Al5PBi2Sb2 (Imm2)

Al5PBi2Sb2 was built from B5PAs2Sb2 (Imm2; itself made from BAs by substitution) by replacing B by Al, then replacing As by Bi.

Method
Our DFT code relaxed the cell in r2SCAN, with our DFT code's soft PAW datasets, plane waves to 500 eV, Gaussian smearing of 0.1 eV. That geometry also served for the hybrid HSE06 (our DFT code). A copy was also relaxed with PBEsol (Quantum ESPRESSO).

Computing times, on virtual CPUs of a shared AMD EPYC server
Method | k-points | One run
r2SCAN (our DFT code) | 6×6×6 | 2 min on 1 CPU
r2SCAN (VASP) | 6×6×6 | not given
PBEsol (Quantum ESPRESSO) | 6×6×6 | not given
TPSS (VASP) | 6×6×6 | not given
mTASK (VASP) | 6×6×6 | not given
HSE06 (our DFT code) | 3×3×3 | 70 s on 1 CPU
r2SCANh (VASP) | 3×3×3 | not given
One run is the wall time to compute the 10-atom cell from scratch, at fixed geometry with those k-points, plus any analysis of its bands, orbitals and charges, which differs between methods.

Spin-orbit coupling is left out of the properties listed below, though the crystal holds Bi and Sb. The formation energy's elemental references include orthorhombic P.

Structure
The crystal is orthorhombic (Imm2). Its primitive cell in fractional coordinates:
a, b, c = 4.318, 4.318, 15.553 Å; α, β, γ = 97.98°, 82.02°, 90°
Al 0.8432 0.6568 0.3136
Al 0.2414 0.2586 0.5172
Al 0.6608 0.8392 0.6783
Al 0.0535 0.4465 0.893
Al 0.4511 0.0489 0.0979
P 0.2011 0.7989 0.5977
Bi 0.3971 0.6029 0.2057
Bi 0.6072 0.3928 0.7856
Sb 0.0023 0.9977 0.9955
Sb 0.7923 0.2077 0.4155

Properties
Property | r2SCAN | HSE06 | PBEsol
Band gap (eV) | 0.83 | 1.09 | 0.40
Formation energy (eV/atom) | −0.198 | n/a | −0.065
Volume per atom (Å³) | 28.43 | n/a | 28.19
Harmonic-mean electron mass (m_e) | 0.117 | n/a | n/a
Harmonic-mean hole mass (m_e) | 0.16 | n/a | n/a

In r2SCAN the gap is direct; the valence edge is mainly Bi p and Sb p. mTASK in the program VASP disagrees on the band gap, giving 1.68 eV.

Stability
At 0 K, the machine-learned potential PET-OMat-S finds no imaginary vibration in a supercell of 40 atoms.